Relaxed structures: In3AlAs2Sb2

In In3AlAs2Sb2, one Al atom in 5 was replaced by Si or Zn. All runs used one cell of 40 atoms, in which the atoms and the lattice relaxed.

In3AlAs2Sb2 (C2), relaxed in r2SCAN (our DFT code):
{"group": "C2", "cell": {"a": 8.783, "b": 12.445, "c": 6.225, "beta": 134.85}, "sites": [["Al", "2a", 0, 0.3634, 0], ["As", "4c", 0.239, 0.2547, 0], ["In", "2a", 0, 0.8698, 0], ["In", "2b", 0, 0.1337, 0.5], ["In", "2b", 0, 0.6337, 0.5], ["Sb", "4c", 0.2365, 0.495, 0.473]]}

In3AlAs2Sb2 (C2), relaxed in PBEsol (our DFT code):
{"group": "C2", "cell": {"a": 8.726, "b": 12.428, "c": 6.198, "beta": 134.72}, "sites": [["Al", "2a", 0, 0.3636, 0], ["As", "4c", 0.2398, 0.2542, 0], ["In", "2a", 0, 0.8698, 0], ["In", "2b", 0, 0.1343, 0.5], ["In", "2b", 0, 0.6343, 0.5], ["Sb", "4c", 0.237, 0.4948, 0.474]]}

In3AlAs2Sb2 (C2), relaxed in GAM (VASP):
{"group": "C2", "cell": {"a": 9.016, "b": 12.819, "c": 6.395, "beta": 134.8}, "sites": [["Al", "2a", 0, 0.3638, 0], ["As", "4c", 0.2374, 0.2548, 0], ["In", "2a", 0, 0.8708, 0], ["In", "2b", 0, 0.1335, 0.5], ["In", "2b", 0, 0.6335, 0.5], ["Sb", "4c", 0.2351, 0.4944, 0.4701]]}

In3AlAs2Sb2 (C2), relaxed in r2SCAN+SOC (our DFT code):
{"group": "C2", "cell": {"a": 8.782, "b": 12.443, "c": 6.224, "beta": 134.86}, "sites": [["Al", "2a", 0, 0.3633, 0], ["As", "4c", 0.2391, 0.2547, 0], ["In", "2a", 0, 0.8698, 0], ["In", "2b", 0, 0.1337, 0.5], ["In", "2b", 0, 0.6337, 0.5], ["Sb", "4c", 0.2365, 0.495, 0.4731]]}

In3AlAs2Sb2 (started in C2), relaxed in HSE06 (VASP):
{"group": "Fmm2", "cell": {"a": 8.756, "b": 8.807, "c": 12.44}, "sites": [["Al", "4a", 0, 0, 0.6363], ["As", "8d", 0.2392, 0, 0.7455], ["In", "4a", 0, 0, 0.1302], ["In", "8b", 0.25, 0.25, 0.3663], ["Sb", "8c", 0, 0.2368, 0.5049]]}

In3AlAs2Sb2 (C2), relaxed in LDA (CP2K):
{"group": "C2", "cell": {"a": 8.665, "b": 12.322, "c": 6.152, "beta": 134.75}, "sites": [["Al", "2a", 0, 0.3642, 0], ["As", "4c", 0.2394, 0.2544, 0], ["In", "2a", 0, 0.8697, 0], ["In", "2b", 0, 0.1339, 0.5], ["In", "2b", 0, 0.6339, 0.5], ["Sb", "4c", 0.2371, 0.4948, 0.4742]]}

Si substituting for Al in In3AlAs2Sb2 (C2), 1 in 5, relaxed in r2SCAN (our DFT code):
{"group": "C2", "cell": {"a": 19.73, "b": 12.427, "c": 13.95, "beta": 134.95}, "sites": [["Al", "4c", 0.0982, 0.9353, 0.7982], ["Al", "4c", 0.2004, 0.4376, 0.5999], ["As", "4c", 0.0469, 0.5409, 0.907], ["As", "4c", 0.052, 0.0443, 0.8955], ["As", "4c", 0.1464, 0.0443, 0.7037], ["As", "4c", 0.1538, 0.5472, 0.6958], ["As", "4c", 0.2493, 0.5472, 0.5069], ["In", "2a", 0, 0.9298, 0], ["In", "2b", 0, 0.1669, 0.5], ["In", "2b", 0, 0.6661, 0.5], ["In", "4c", 0.0971, 0.168, 0.298], ["In", "4c", 0.1011, 0.6651, 0.2996], ["In", "4c", 0.1025, 0.4303, 0.8008], ["In", "4c", 0.1986, 0.1668, 0.097], ["In", "4c", 0.1999, 0.9337, 0.5994], ["In", "4c", 0.2005, 0.6642, 0.1024], ["Sb", "4c", 0.0439, 0.8032, 0.3909], ["Sb", "4c", 0.0574, 0.3067, 0.4107], ["Sb", "4c", 0.1397, 0.3078, 0.1861], ["Sb", "4c", 0.1585, 0.8051, 0.2111], ["Sb", "4c", 0.2399, 0.8033, 0.9882], ["Si", "2a", 0, 0.4353, 0]]}

Si substituting for Al in In3AlAs2Sb2 (C2), 1 in 5, relaxed in PBEsol (our DFT code):
{"group": "C2", "cell": {"a": 19.644, "b": 12.374, "c": 13.892, "beta": 134.96}, "sites": [["Al", "4c", 0.098, 0.9356, 0.7979], ["Al", "4c", 0.2003, 0.4382, 0.6001], ["As", "4c", 0.047, 0.5409, 0.9068], ["As", "4c", 0.0518, 0.0444, 0.8959], ["As", "4c", 0.1465, 0.0443, 0.7031], ["As", "4c", 0.1535, 0.5472, 0.6965], ["As", "4c", 0.2495, 0.5476, 0.5068], ["In", "2a", 0, 0.9295, 0], ["In", "2b", 0, 0.167, 0.5], ["In", "2b", 0, 0.666, 0.5], ["In", "4c", 0.097, 0.1684, 0.2978], ["In", "4c", 0.101, 0.665, 0.2993], ["In", "4c", 0.1027, 0.4298, 0.8014], ["In", "4c", 0.1986, 0.1669, 0.0969], ["In", "4c", 0.1999, 0.9336, 0.5991], ["In", "4c", 0.2005, 0.664, 0.1026], ["Sb", "4c", 0.0441, 0.8028, 0.391], ["Sb", "4c", 0.0573, 0.3067, 0.4107], ["Sb", "4c", 0.14, 0.3077, 0.1864], ["Sb", "4c", 0.1586, 0.805, 0.2111], ["Sb", "4c", 0.2395, 0.803, 0.9879], ["Si", "2a", 0, 0.4352, 0]]}

Si substituting for Al in In3AlAs2Sb2 (C2), 1 in 5, relaxed in GAM (VASP):
{"group": "C2", "cell": {"a": 20.246, "b": 12.759, "c": 14.314, "beta": 134.99}, "sites": [["Al", "4c", 0.1001, 0.2619, 0.9], ["Al", "4c", 0.2, 0.7646, 0.2984], ["As", "4c", 0.0416, 0.1533, 0.1954], ["As", "4c", 0.0579, 0.6562, 0.2041], ["As", "4c", 0.1366, 0.6605, 0.5909], ["As", "4c", 0.1575, 0.1558, 0.605], ["As", "4c", 0.2411, 0.1531, 0.9921], ["In", "2a", 0, 0.0331, 0], ["In", "2a", 0, 0.5328, 0], ["In", "2b", 0, 0.2711, 0.5], ["In", "4c", 0.0972, 0.5353, 0.3969], ["In", "4c", 0.1009, 0.7676, 0.9009], ["In", "4c", 0.1017, 0.0324, 0.4029], ["In", "4c", 0.1981, 0.5341, 0.7999], ["In", "4c", 0.1988, 0.2721, 0.3009], ["In", "4c", 0.2004, 0.031, 0.7973], ["Sb", "4c", 0.0455, 0.8904, 0.6828], ["Sb", "4c", 0.053, 0.3939, 0.7128], ["Sb", "4c", 0.1461, 0.3934, 0.0871], ["Sb", "4c", 0.1536, 0.8966, 0.1111], ["Sb", "4c", 0.2481, 0.8967, 0.4865], ["Si", "2b", 0, 0.7648, 0.5]]}

Si substituting for Al in In3AlAs2Sb2 (C2), 1 in 5, relaxed in HSE06 (VASP):
{"group": "C2", "cell": {"a": 19.676, "b": 12.425, "c": 13.907, "beta": 134.89}, "sites": [["Al", "4c", 0.0982, 0.935, 0.7983], ["Al", "4c", 0.2003, 0.4374, 0.6], ["As", "4c", 0.0468, 0.5412, 0.907], ["As", "4c", 0.0519, 0.0446, 0.8956], ["As", "4c", 0.1464, 0.0445, 0.7036], ["As", "4c", 0.1536, 0.5474, 0.696], ["As", "4c", 0.2493, 0.5473, 0.5068], ["In", "2a", 0, 0.9299, 0], ["In", "2b", 0, 0.1669, 0.5], ["In", "2b", 0, 0.6661, 0.5], ["In", "4c", 0.0972, 0.168, 0.298], ["In", "4c", 0.1013, 0.6651, 0.2997], ["In", "4c", 0.1023, 0.4302, 0.8008], ["In", "4c", 0.1987, 0.1668, 0.0969], ["In", "4c", 0.1999, 0.9337, 0.5994], ["In", "4c", 0.2005, 0.6643, 0.1025], ["Sb", "4c", 0.044, 0.803, 0.391], ["Sb", "4c", 0.0573, 0.3065, 0.4106], ["Sb", "4c", 0.1398, 0.3077, 0.1862], ["Sb", "4c", 0.1584, 0.805, 0.2109], ["Sb", "4c", 0.24, 0.8033, 0.9885], ["Si", "2a", 0, 0.4349, 0]]}

Si substituting for Al in In3AlAs2Sb2 (C2), 1 in 5, relaxed in LDA (CP2K):
{"group": "C2", "cell": {"a": 19.499, "b": 12.273, "c": 13.79, "beta": 134.98}, "sites": [["Al", "4c", 0.098, 0.9349, 0.798], ["Al", "4c", 0.2003, 0.4373, 0.6], ["As", "4c", 0.0472, 0.5412, 0.9064], ["As", "4c", 0.0519, 0.0442, 0.8957], ["As", "4c", 0.1464, 0.0442, 0.7033], ["As", "4c", 0.1536, 0.5471, 0.6962], ["As", "4c", 0.2494, 0.5473, 0.5069], ["In", "2a", 0, 0.9297, 0], ["In", "2b", 0, 0.1673, 0.5], ["In", "2b", 0, 0.6664, 0.5], ["In", "4c", 0.0971, 0.1686, 0.2979], ["In", "4c", 0.101, 0.6654, 0.2994], ["In", "4c", 0.1026, 0.43, 0.8012], ["In", "4c", 0.1986, 0.1673, 0.0969], ["In", "4c", 0.2, 0.9337, 0.5993], ["In", "4c", 0.2005, 0.6644, 0.1025], ["Sb", "4c", 0.0441, 0.803, 0.3912], ["Sb", "4c", 0.0572, 0.3067, 0.4105], ["Sb", "4c", 0.1402, 0.3074, 0.1868], ["Sb", "4c", 0.1585, 0.805, 0.211], ["Sb", "4c", 0.2397, 0.8032, 0.9881], ["Si", "2a", 0, 0.435, 0]]}

Zn substituting for Al in In3AlAs2Sb2 (C2), 1 in 5, relaxed in r2SCAN (our DFT code):
{"group": "C2", "cell": {"a": 19.606, "b": 12.444, "c": 13.888, "beta": 134.77}, "sites": [["Al", "4c", 0.1006, 0.9369, 0.8008], ["Al", "4c", 0.2001, 0.4358, 0.5991], ["As", "4c", 0.0479, 0.545, 0.9041], ["As", "4c", 0.0521, 0.0456, 0.8956], ["As", "4c", 0.1485, 0.0456, 0.7054], ["As", "4c", 0.1523, 0.545, 0.6946], ["As", "4c", 0.2472, 0.5446, 0.5023], ["In", "2a", 0, 0.9301, 0], ["In", "2b", 0, 0.1654, 0.5], ["In", "2b", 0, 0.6663, 0.5], ["In", "4c", 0.0982, 0.6655, 0.2988], ["In", "4c", 0.0993, 0.4331, 0.7997], ["In", "4c", 0.1015, 0.166, 0.3001], ["In", "4c", 0.1989, 0.6659, 0.097], ["In", "4c", 0.1997, 0.1667, 0.1016], ["In", "4c", 0.2019, 0.9281, 0.6032], ["Sb", "4c", 0.0419, 0.8058, 0.3895], ["Sb", "4c", 0.0574, 0.3043, 0.4096], ["Sb", "4c", 0.1386, 0.306, 0.1853], ["Sb", "4c", 0.1579, 0.8038, 0.2104], ["Sb", "4c", 0.2435, 0.8057, 0.9901], ["Zn", "2a", 0, 0.4394, 0]]}

Zn substituting for Al in In3AlAs2Sb2 (C2), 1 in 5, relaxed in PBEsol (our DFT code):
{"group": "C2", "cell": {"a": 19.509, "b": 12.394, "c": 13.833, "beta": 134.78}, "sites": [["Al", "4c", 0.1005, 0.9373, 0.8008], ["Al", "4c", 0.2002, 0.4362, 0.5991], ["As", "4c", 0.0478, 0.5445, 0.9042], ["As", "4c", 0.0519, 0.0457, 0.896], ["As", "4c", 0.1487, 0.0456, 0.705], ["As", "4c", 0.1522, 0.5451, 0.6951], ["As", "4c", 0.2474, 0.5447, 0.5018], ["In", "2a", 0, 0.9299, 0], ["In", "2b", 0, 0.1653, 0.5], ["In", "2b", 0, 0.6662, 0.5], ["In", "4c", 0.0982, 0.6654, 0.2988], ["In", "4c", 0.0994, 0.4329, 0.7998], ["In", "4c", 0.1015, 0.1661, 0.3], ["In", "4c", 0.1989, 0.6657, 0.0971], ["In", "4c", 0.1996, 0.1667, 0.1016], ["In", "4c", 0.202, 0.9277, 0.6034], ["Sb", "4c", 0.042, 0.8056, 0.3896], ["Sb", "4c", 0.0574, 0.3043, 0.4095], ["Sb", "4c", 0.1378, 0.3065, 0.1843], ["Sb", "4c", 0.1579, 0.8037, 0.2104], ["Sb", "4c", 0.2434, 0.8055, 0.99], ["Zn", "2a", 0, 0.4401, 0]]}

Zn substituting for Al in In3AlAs2Sb2 (C2), 1 in 5, relaxed in GAM (VASP):
{"group": "C2", "cell": {"a": 20.18, "b": 12.801, "c": 14.298, "beta": 134.86}, "sites": [["Al", "4c", 0.1008, 0.9371, 0.8009], ["Al", "4c", 0.2001, 0.4357, 0.599], ["As", "4c", 0.0483, 0.5463, 0.9035], ["As", "4c", 0.0523, 0.0448, 0.895], ["As", "4c", 0.1482, 0.0453, 0.7061], ["As", "4c", 0.1525, 0.5443, 0.6936], ["As", "4c", 0.2464, 0.5439, 0.5023], ["In", "2a", 0, 0.9289, 0], ["In", "2b", 0, 0.1662, 0.5], ["In", "2b", 0, 0.6667, 0.5], ["In", "4c", 0.0983, 0.6667, 0.2993], ["In", "4c", 0.0992, 0.4324, 0.7993], ["In", "4c", 0.1015, 0.1658, 0.3007], ["In", "4c", 0.1994, 0.6671, 0.0974], ["In", "4c", 0.2, 0.1664, 0.1014], ["In", "4c", 0.2013, 0.9274, 0.6026], ["Sb", "4c", 0.0405, 0.8064, 0.3879], ["Sb", "4c", 0.0586, 0.3047, 0.4111], ["Sb", "4c", 0.1395, 0.3044, 0.1866], ["Sb", "4c", 0.159, 0.8042, 0.2118], ["Sb", "4c", 0.2428, 0.8065, 0.9887], ["Zn", "2a", 0, 0.4393, 0]]}

Zn substituting for Al in In3AlAs2Sb2 (C2), 1 in 5, relaxed in r2SCAN+SOC (our DFT code):
{"group": "C2", "cell": {"a": 19.611, "b": 12.447, "c": 13.877, "beta": 134.78}, "sites": [["Al", "4c", 0.1006, 0.937, 0.8008], ["Al", "4c", 0.2001, 0.4357, 0.5991], ["As", "4c", 0.0479, 0.545, 0.9041], ["As", "4c", 0.0521, 0.0455, 0.8958], ["As", "4c", 0.1485, 0.0457, 0.7054], ["As", "4c", 0.1523, 0.5449, 0.6946], ["As", "4c", 0.2471, 0.5446, 0.5024], ["In", "2a", 0, 0.93, 0], ["In", "2b", 0, 0.1655, 0.5], ["In", "2b", 0, 0.6662, 0.5], ["In", "4c", 0.0983, 0.6655, 0.2988], ["In", "4c", 0.0993, 0.433, 0.7998], ["In", "4c", 0.1013, 0.1659, 0.3], ["In", "4c", 0.1988, 0.6659, 0.097], ["In", "4c", 0.1998, 0.1666, 0.1017], ["In", "4c", 0.2018, 0.9284, 0.6032], ["Sb", "4c", 0.042, 0.8058, 0.3896], ["Sb", "4c", 0.0574, 0.3044, 0.4095], ["Sb", "4c", 0.1387, 0.306, 0.1854], ["Sb", "4c", 0.1579, 0.8039, 0.2104], ["Sb", "4c", 0.2435, 0.8057, 0.9901], ["Zn", "2a", 0, 0.4394, 0]]}

Zn substituting for Al in In3AlAs2Sb2 (C2), 1 in 5, relaxed in HSE06 (our DFT code):
{"group": "C2", "cell": {"a": 19.55, "b": 12.462, "c": 13.857, "beta": 134.65}, "sites": [["Al", "4c", 0.1007, 0.9362, 0.8009], ["Al", "4c", 0.2001, 0.4349, 0.5989], ["As", "4c", 0.0482, 0.5463, 0.9034], ["As", "4c", 0.0521, 0.0459, 0.8957], ["As", "4c", 0.1486, 0.0461, 0.7054], ["As", "4c", 0.1522, 0.5452, 0.6945], ["As", "4c", 0.2472, 0.5448, 0.502], ["In", "2a", 0, 0.93, 0], ["In", "2b", 0, 0.1653, 0.5], ["In", "2b", 0, 0.6662, 0.5], ["In", "4c", 0.0983, 0.6657, 0.2991], ["In", "4c", 0.0992, 0.4331, 0.7994], ["In", "4c", 0.1017, 0.1657, 0.3004], ["In", "4c", 0.1991, 0.6663, 0.0969], ["In", "4c", 0.1998, 0.1663, 0.1018], ["In", "4c", 0.2017, 0.928, 0.6033], ["Sb", "4c", 0.0421, 0.806, 0.3899], ["Sb", "4c", 0.0571, 0.3042, 0.4092], ["Sb", "4c", 0.1395, 0.3055, 0.1864], ["Sb", "4c", 0.1577, 0.8039, 0.21], ["Sb", "4c", 0.244, 0.8059, 0.9904], ["Zn", "2a", 0, 0.4389, 0]]}

Zn substituting for Al in In3AlAs2Sb2 (C2), 1 in 5, relaxed in LDA (CP2K):
{"group": "C2", "cell": {"a": 19.375, "b": 12.287, "c": 13.728, "beta": 134.79}, "sites": [["Al", "4c", 0.1006, 0.9365, 0.8009], ["Al", "4c", 0.2001, 0.4354, 0.599], ["As", "4c", 0.0477, 0.5445, 0.9045], ["As", "4c", 0.052, 0.0458, 0.8959], ["As", "4c", 0.1487, 0.0456, 0.7052], ["As", "4c", 0.1523, 0.545, 0.6949], ["As", "4c", 0.2473, 0.5446, 0.5021], ["In", "2a", 0, 0.93, 0], ["In", "2b", 0, 0.1657, 0.5], ["In", "2b", 0, 0.6666, 0.5], ["In", "4c", 0.0982, 0.6657, 0.2987], ["In", "4c", 0.0993, 0.433, 0.7998], ["In", "4c", 0.1015, 0.1665, 0.3], ["In", "4c", 0.1989, 0.6662, 0.0971], ["In", "4c", 0.1997, 0.1672, 0.1018], ["In", "4c", 0.2018, 0.9278, 0.6032], ["Sb", "4c", 0.042, 0.8056, 0.3896], ["Sb", "4c", 0.0573, 0.3042, 0.4093], ["Sb", "4c", 0.1382, 0.3065, 0.1848], ["Sb", "4c", 0.1578, 0.8037, 0.2102], ["Sb", "4c", 0.2436, 0.8055, 0.9902], ["Zn", "2a", 0, 0.439, 0]]}
